Relaxed structures: Zn4GeSi3N8

In Zn4GeSi3N8, every N atom was replaced by P, As or Sb. Each began in the structure of Zn4GeSi3N8, and the atoms and the lattice relaxed within its symmetry.

Zn4GeSi3N8 (P-4), relaxed in LDA (VASP):
{"group": "P-4", "cell": {"a": 4.418, "c": 8.408}, "sites": [["Ge", "1b", 0, 0, 0.5], ["N", "4h", 0.2092, 0.2592, 0.6323], ["N", "4h", 0.249, 0.6981, 0.8776], ["Si", "1c", 0.5, 0.5, 0], ["Si", "2g", 0, 0.5, 0.7547], ["Zn", "1a", 0, 0, 0], ["Zn", "1d", 0.5, 0.5, 0.5], ["Zn", "2g", 0, 0.5, 0.2446]]}

Zn4GeSi3N8 (P-4), relaxed in PBE (CP2K):
{"group": "P-4", "cell": {"a": 4.522, "c": 8.501}, "sites": [["Ge", "1b", 0, 0, 0.5], ["N", "4h", 0.2049, 0.2603, 0.6335], ["N", "4h", 0.2488, 0.6923, 0.8781], ["Si", "1c", 0.5, 0.5, 0], ["Si", "2g", 0, 0.5, 0.7555], ["Zn", "1a", 0, 0, 0], ["Zn", "1d", 0.5, 0.5, 0.5], ["Zn", "2g", 0, 0.5, 0.2433]]}

Zn4GeSi3P8 (P-4), relaxed in LDA (VASP):
{"group": "P-4", "cell": {"a": 5.334, "c": 10.459}, "sites": [["Ge", "1b", 0, 0, 0.5], ["P", "4h", 0.243, 0.2551, 0.6287], ["P", "4h", 0.2493, 0.7371, 0.8762], ["Si", "1c", 0.5, 0.5, 0], ["Si", "2g", 0, 0.5, 0.7518], ["Zn", "1a", 0, 0, 0], ["Zn", "1d", 0.5, 0.5, 0.5], ["Zn", "2g", 0, 0.5, 0.2474]]}

Zn4GeSi3P8 (P-4), relaxed in PBE (CP2K):
{"group": "P-4", "cell": {"a": 5.451, "c": 10.618}, "sites": [["Ge", "1b", 0, 0, 0.5], ["P", "4h", 0.2386, 0.2566, 0.6297], ["P", "4h", 0.2492, 0.7318, 0.8765], ["Si", "1c", 0.5, 0.5, 0], ["Si", "2g", 0, 0.5, 0.7526], ["Zn", "1a", 0, 0, 0], ["Zn", "1d", 0.5, 0.5, 0.5], ["Zn", "2g", 0, 0.5, 0.2469]]}

Zn4GeSi3As8 (P-4), relaxed in PBE (CP2K):
{"group": "P-4", "cell": {"a": 5.712, "c": 11.166}, "sites": [["As", "4h", 0.2433, 0.2559, 0.6292], ["As", "4h", 0.2492, 0.7374, 0.8764], ["Ge", "1b", 0, 0, 0.5], ["Si", "1c", 0.5, 0.5, 0], ["Si", "2g", 0, 0.5, 0.7522], ["Zn", "1a", 0, 0, 0], ["Zn", "1d", 0.5, 0.5, 0.5], ["Zn", "2g", 0, 0.5, 0.2472]]}

Zn4GeSi3Sb8 (P-4), relaxed in PBE (CP2K):
{"group": "P-4", "cell": {"a": 6.17, "c": 12.17}, "sites": [["Ge", "1b", 0, 0, 0.5], ["Sb", "4h", 0.249, 0.2548, 0.6284], ["Sb", "4h", 0.2492, 0.7444, 0.8761], ["Si", "1c", 0.5, 0.5, 0], ["Si", "2g", 0, 0.5, 0.7518], ["Zn", "1a", 0, 0, 0], ["Zn", "1d", 0.5, 0.5, 0.5], ["Zn", "2g", 0, 0.5, 0.2477]]}
